Computed properties of LaSc2FeO6 (R32)

This crystal was modelled from LaSc2BiO6 (R32; itself made from LaAlO3 by substitution) by replacing Bi by Fe.

How was it computed?
Structure relaxed by PBE in the program VASP. Relaxed separately: the machine-learned potential SevenNet-0.

Computing times, on virtual CPUs of a shared server
Method | k-points | One run
PBE (VASP) | 5×5×5 | 6.3 min on 1 CPU
SevenNet-0 | n/a | under 1 s on 1 CPU
One run is the wall time to compute the 10-atom cell from scratch, at fixed geometry with those k-points, plus any analysis of its bands, orbitals and charges, which differs between methods.

A machine-learned potential finds that this structure, once disturbed, distorts and gains at least 66 meV per atom. In PBE, the valence edge lies off the points of symmetry and was only roughly located, which at times puts the hole mass 10% or more off. The spins were started parallel, and another order may lie lower.

Where are the atoms?
Trigonal, R32 (No. 155, hexagonal axes), with a = 5.571 Å, c = 14.304 Å
O 9d (0, 0.4084, 0), 9e (0, 0.6560, 1/2)
Sc 6c (0, 0, 0.2515)
La 3a (0, 0, 0)
Fe 3b (0, 0, 1/2)

La has 3 O at 2.28 Å; Sc has 6 O at 2.05 to 2.19 Å; Fe has 3 O at 1.92 Å.

What is known of its stability?
At 0 K, SevenNet-0 finds it unstable, with imaginary vibration at the zone centre (down to 196i cm⁻¹).

What does the calculation predict?
Property | PBE | SevenNet-0
Band gap (eV) | 0.76 | n/a
Formation energy (eV/atom) | −2.806 | n/a
Spin moment per atom (μB) | 0.50 | n/a
Volume per atom (Å³) | 12.82 | 12.80
Harmonic-mean electron mass (m_e) | 1.676 | n/a
Harmonic-mean hole mass (m_e) | 1.26 | n/a

In PBE the valence edge is mainly O p and Fe d; the conduction edge is mainly Fe d. In Quantum ESPRESSO, PBE gives a band gap of 0.96 eV. mBJ in the program VASP has no result, as it failed a test of convergence.